Relaxed structures: Ni2HgSi

Hydrostatic pressure was applied to Ni2HgSi. The atoms and the lattice relaxed at each pressure.

Ni2HgSi (P4/mmm), at 4 GPa, relaxed in PBE (VASP):
{"group": "P4/mmm", "cell": {"a": 2.832, "c": 6.584}, "sites": [["Hg", "1c", 0.5, 0.5, 0], ["Ni", "2g", 0, 0, 0.3076], ["Si", "1d", 0.5, 0.5, 0.5]]}

Ni2HgSi (P4/mmm), at 8 GPa, relaxed in PBE (VASP):
{"group": "P4/mmm", "cell": {"a": 2.814, "c": 6.511}, "sites": [["Hg", "1c", 0.5, 0.5, 0], ["Ni", "2g", 0, 0, 0.3061], ["Si", "1d", 0.5, 0.5, 0.5]]}

Ni2HgSi (P4/mmm), at 12 GPa, relaxed in PBE (VASP):
{"group": "P4/mmm", "cell": {"a": 2.798, "c": 6.449}, "sites": [["Hg", "1c", 0.5, 0.5, 0], ["Ni", "2g", 0, 0, 0.3048], ["Si", "1d", 0.5, 0.5, 0.5]]}

Ni2HgSi (P4/mmm), at 16 GPa, relaxed in PBE (VASP):
{"group": "P4/mmm", "cell": {"a": 2.783, "c": 6.395}, "sites": [["Hg", "1c", 0.5, 0.5, 0], ["Ni", "2g", 0, 0, 0.3038], ["Si", "1d", 0.5, 0.5, 0.5]]}
